Relaxed structures: CaGa2As2O7

In CaGa2As2O7, every Ca atom was replaced by Mg or Ba. Each began in the structure of CaGa2As2O7, and the atoms and the lattice relaxed within its symmetry.

CaGa2As2O7 (R32), relaxed in PBEsol:
{"group": "R32", "cell": {"a": 5.17, "c": 23.596}, "sites": [["As", "6c", 0, 0, 0.2317], ["Ca", "3a", 0, 0, 0], ["Ga", "6c", 0, 0, 0.4248], ["O", "3b", 0, 0, 0.5], ["O", "18f", 0.0227, 0.3793, 0.9374]]}

MgGa2As2O7 (R32), relaxed in PBEsol:
{"group": "R32", "cell": {"a": 5.038, "c": 22.406}, "sites": [["As", "6c", 0, 0, 0.2321], ["Ga", "6c", 0, 0, 0.4204], ["Mg", "3a", 0, 0, 0], ["O", "3b", 0, 0, 0.5], ["O", "18f", 0.005, 0.3115, 0.7268]]}

MgGa2As2O7 (R32), relaxed in r2SCAN:
{"group": "R32", "cell": {"a": 5.034, "c": 22.364}, "sites": [["As", "6c", 0, 0, 0.2323], ["Ga", "6c", 0, 0, 0.4206], ["Mg", "3a", 0, 0, 0], ["O", "3b", 0, 0, 0.5], ["O", "18f", 0.0035, 0.3096, 0.7269]]}

BaGa2As2O7 (R32), relaxed in PBEsol:
{"group": "R32", "cell": {"a": 5.341, "c": 25.063}, "sites": [["As", "6c", 0, 0, 0.2301], ["Ba", "3a", 0, 0, 0], ["Ga", "6c", 0, 0, 0.4294], ["O", "3b", 0, 0, 0.5], ["O", "18f", 0.0188, 0.4163, 0.9339]]}

BaGa2As2O7 (R32), relaxed in r2SCAN:
{"group": "R32", "cell": {"a": 5.357, "c": 25.051}, "sites": [["As", "6c", 0, 0, 0.2302], ["Ba", "3a", 0, 0, 0], ["Ga", "6c", 0, 0, 0.4296], ["O", "3b", 0, 0, 0.5], ["O", "18f", 0.019, 0.4238, 0.9336]]}
